Crystal record: ZrSiGe2 (Pmm2)

This crystal was built from SnSiGe2 (Pmm2; itself made from Ge by substitution) by replacing Sn by Zr.

How was it computed?
We optimised the atoms and lattice with plane-wave PBEsol in VASP, keeping the symmetry. We then ran rSCAN (GPAW) on the result. For comparison we relaxed it with the machine-learned potential MACE-MPA-0 and LDA (GPAW).

Computing times, on virtual CPUs of a shared server
Method | k-points | One run
PBEsol (VASP) | 9×9×7 | not given
LDA (GPAW) | 9×9×7 | 66 s on 2 CPUs
rSCAN (GPAW) | 9×9×7 | 2.7 min on 2 CPUs
MACE-MPA-0 | n/a | under 1 s on 1 CPU
One run is the wall time to compute the 4-atom cell from scratch, at fixed geometry with those k-points, plus any analysis of its bands, orbitals and charges, which differs between methods.

The cell's proportions changed by 104% as it relaxed. A machine-learned potential finds that this structure, once disturbed, distorts and gains at least 412 meV per atom. The density of states is a broadened average over interpolated bands, and can be 20% or more from the value at the Fermi level itself. The orbitals' densities at the program's own Fermi level add up to more than the PBEsol density of states. Two such values in three are over 10% too low, and some by half. The Fermi velocity is from interpolated bands, which at times puts it 10 to 20% too low.

Where are the atoms?
The crystal is orthorhombic (Pmm2). Its primitive cell in POSCAR format:
ZrSiGe2
1.0
3.0516 0 0
0 2.9844 0
0 0 8.5821
Si Ge Zr
1 2 1
Direct
0.5 0.5 0.5145
0 0 0.9882
0 0.5 0.7426
0.5 0 0.2546

What does the calculation predict?
Property | Method and value
Formation energy (eV/atom) | PBEsol gives 0.156, MACE-MPA-0 gives 0.178, LDA gives 0.155
Volume per atom (Å³) | PBEsol gives 19.54, MACE-MPA-0 gives 19.78, LDA gives 19.05
Density of states at E_F (states/eV per atom) | PBEsol gives 0.35, rSCAN gives 0.30, LDA gives 0.35
Highest phonon at Γ (cm⁻¹) | PBEsol gives 351, MACE-MPA-0 gives 304
Mean Fermi velocity (10⁵ m/s) | PBEsol gives 6.1, rSCAN gives 6.7, LDA gives 6.2

It has no band gap in PBEsol. With 13×12×9 k-points in place of 9×9×7, PBEsol gives a density of states at E_F of 0.45 states/eV per atom and a mean Fermi velocity of 5.3 × 10⁵ m/s.

What is known of its stability?
At 0 K, PBEsol finds it unstable, with imaginary vibration at the zone centre (down to 82i cm⁻¹). In PBEsol it is unstable against its elements.